Computed properties of Sr2Ca2Ru4Si3Ge (I4mm)

Sr2Ca2Ru4Si3Ge was built from SrCaRu2Ge2 (P4mm) by replacing 75% of the Ge by Si in an ordered pattern.

How was it computed?
Structure relaxed by r2SCAN in our DFT code. Relaxed separately: PBEsol (our DFT code) and the machine-learned potential PET-OMAD-S.

Computing times, on virtual CPUs of a shared AMD EPYC server
Method | k-points | One run
r2SCAN (our DFT code) | 6×6×6 | 1.9 min on 1 CPU
PBEsol (our DFT code) | 6×6×6 | 58 s on 1 CPU
TPSS (VASP) | 6×6×6 | not given
PET-OMAD-S | n/a | under 1 s on 1 CPU
PBEsol+DMFT (w2dynamics) | 6×6×6 | not given
One run is the wall time to compute the 12-atom cell from scratch, at fixed geometry with those k-points, plus any analysis of its bands, orbitals and charges, which differs between methods. DMFT's k-points and times are for primitive cells, which can have fewer atoms, and one run covers its bands and all the iterations of its loop.

The density of states is a broadened average over interpolated bands, and can be 20% or more from the value at the Fermi level itself.

Where are the atoms?
The crystal is tetragonal (I4mm). Its primitive cell in POSCAR format:
Sr2Ca2Ru4Si3Ge
1.0
-4.2933 4.2933 0
-4.2933 -4.2933 0
4.2933 0 7.0141
Ca Si Ge Sr Ru
2 3 1 2 4
Direct
0.186 0.686 0.3721
0.6832 0.1832 0.3664
0.257 0.257 0.514
0.757 0.757 0.514
0.9099 0.4099 0.8198
0.422 0.922 0.844
0.9994 0.9994 0.9988
0.4994 0.4994 0.9988
0.0806 0.0838 0.6645
0.5838 0.5806 0.6645
0.5838 0.0838 0.6645
0.0806 0.5806 0.6645

What does the calculation predict?
Property | r2SCAN | PBEsol | PET-OMAD-S
Formation energy (eV/atom) | −0.654 | −0.604 | −0.610
Volume per atom (Å³) | 21.55 | 21.02 | 20.82
Bulk modulus (GPa) | n/a | 56 | 54
Density of states within 0.4 eV of E_F (states/eV per atom) | 0.39 | 0.45 | n/a
Shear modulus (GPa) | n/a | 40 | 38

It has no band gap in r2SCAN, and the states at the Fermi level are mainly Ru d and Si p. Dynamical mean-field theory (PBEsol+DMFT in w2dynamics; U = 4.7 eV and J = 0.62 eV on Ru d) describes the paramagnet at 600 K. Such results depend on U and J. The paramagnet is a Fermi liquid. It has a mass enhancement of 1.1 and no large unscreened d moment.

What is known of its stability?
At 0 K, r2SCAN finds no imaginary vibration at the zone centre. Its r2SCAN energy of mixing from SrCaRu2Ge2 and SrCaRu2Si2 in the P4mm structure is −3 meV/atom.